Crystal record: FeIr4Mg3 (P4/mmm)

FeIr4Mg3 was derived from FeIr4Al3 (P4/mmm) by replacing Al by Mg.

Method
Our DFT code relaxed the cell in r2SCAN, with our DFT code's soft PAW datasets, plane waves to 500 eV, Gaussian smearing of 0.1 eV. A copy was also relaxed with the hybrid HSE06 (our DFT code) and PBEsol (our DFT code).

Computing times, on virtual CPUs of a shared AMD EPYC server
Method | k-points | One run
r2SCAN (our DFT code) | 8×8×6 | 1.7 min on 1 CPU
PBEsol (our DFT code) | 8×8×6 | 55 s on 1 CPU
r2SCAN+SOC (VASP) | 8×8×6 | not given
r2SCAN+rVV10 (our DFT code) | 8×8×6 | 50 s on 1 CPU
HSE06 (our DFT code) | 7×7×5 | 39 s on 8 CPUs
PBEsol+DMFT (w2dynamics) | 10×10×8 | not given
One run is the wall time to compute the 8-atom cell from scratch, at fixed geometry with those k-points, plus any analysis of its bands, orbitals and charges, which differs between methods. DMFT's k-points and times are for primitive cells, which can have fewer atoms, and one run covers its bands and all the iterations of its loop.

r2SCAN tends to overstate a metal's moments. HSE06 tends to make a metal's bands too wide and its moments too large, so a GGA is often nearer to measurement. The density of states is a broadened average over interpolated bands, and can be 20% or more from the value at the Fermi level itself. Bulk FeIr4Mg3 was computed with parallel spins. At its relaxed geometry under PBEsol, the lower of two antiparallel starts ends within 15 meV per magnetic atom, so the true order is left open. That test may not hold for r2SCAN, which finds much larger moments.

Structure
The crystal is tetragonal (P4/mmm). Its primitive cell in POSCAR format:
FeIr4Mg3
1.0
4.3193 0 0
0 4.3193 0
0 0 6.1359
Mg Fe Ir
3 1 4
Direct
0 0 0.5
0.5 0.5 0
0.5 0.5 0.5
0 0 0
0 0.5 0.2403
0 0.5 0.7597
0.5 0 0.2403
0.5 0 0.7597

Properties
Property | r2SCAN | HSE06 | PBEsol
Formation energy (eV/atom) | −0.291 | −0.378 | −0.154
Spin moment per atom (μB) | 0.48 | 0.52 | 0.38
Volume per atom (Å³) | 14.31 | 14.30 | 14.08
Bulk modulus (GPa) | 177 | 180 | 178
Density of states at E_F (states/eV per atom) | 0.60 | 0.34 | 0.66
Shear modulus (GPa) | 91 | 95 | 91

It has no band gap in r2SCAN, and the states at the Fermi level are mainly Ir d. It has none in HSE06 either. r2SCAN-L in the program VASP has no result, as it failed a test of convergence. Dynamical mean-field theory (PBEsol+DMFT in w2dynamics; U = 6.6 eV and J = 0.82 eV on Fe d) describes the paramagnet at 600 K. Such results depend on U and J. The paramagnet is a bad metal, in which d electrons of Fe scatter too strongly to form quasiparticles, so it has no mass enhancement. It has unscreened d moments of up to 2.6 μB.

Stability
At 0 K, PBEsol finds no imaginary vibration at the zone centre.